Crystal record: Au3Ag3Al2 (P-62m)

The starting structure is a calculated one from the Alexandria database (agm003330999).

How was it computed?
Structure relaxed by r2SCAN in our DFT code. Relaxed separately: PBEsol (our DFT code) and the machine-learned potential PET-OMAD-S.

Computing times, on virtual CPUs of a shared Intel Xeon server
Method | k-points | One run
r2SCAN (our DFT code) | 7×7×14 | 2.6 min on 1 CPU
PBEsol (our DFT code) | 7×7×14 | 1.9 min on 1 CPU
LAK (VASP) | 7×7×14 | not given
HSE06 (our DFT code) | 6×6×11 | 91 s on 8 CPUs
PET-OMAD-S | n/a | under 1 s on 1 CPU
One run is the wall time to compute the 8-atom cell from scratch, at fixed geometry with those k-points, plus any analysis of its bands, orbitals and charges, which differs between methods.

The resistivity is only the part that phonons cause in a perfect, ordered crystal, by the Boltzmann equation with harmonic phonons and no thermal expansion. In tests, half of 74 compounds measured 1.1 to 2 times r2SCAN's value, or 1.2 to 2.1 times PBEsol's, in part from their defects. A quarter measured more, carbides often several times as much, and a few about a third less than was computed. Spin-orbit coupling is left out, and can matter with Au: in tests with Ta, W, Re, Ir and Pt, leaving it out put the resistivity 4 to 36% low. The mean over directions is the inverse of the mean conductivity, and is near a polycrystal's value.

What does the calculation predict?
Formation energy (eV/atom): r2SCAN gives −0.230, PBEsol gives −0.243, PET-OMAD-S gives −0.220
Volume per atom (Å³): r2SCAN gives 16.89, PBEsol gives 16.49, PET-OMAD-S gives 16.49
Resistivity from phonons at 300 K (mean over directions), in μΩ cm: r2SCAN gives 11.4, PBEsol gives 10.5
Bulk modulus (GPa): PBEsol gives 134, PET-OMAD-S gives 123

It has no band gap in r2SCAN. It has none in HSE06 either.

What is known of its stability?
At 0 K, r2SCAN finds no imaginary vibration in a supercell of 160 atoms.

Where are the atoms?
{"space_group": "P-62m (No. 189)", "abc_angstrom": [7.345, 7.345, 2.892], "angles": [90, 90, 120], "sites": [["Al", "2c", 0.3333, 0.6667, 0], ["Ag", "3f", 0, 0.2307, 0], ["Au", "3g", 0, 0.599, 0.5]]}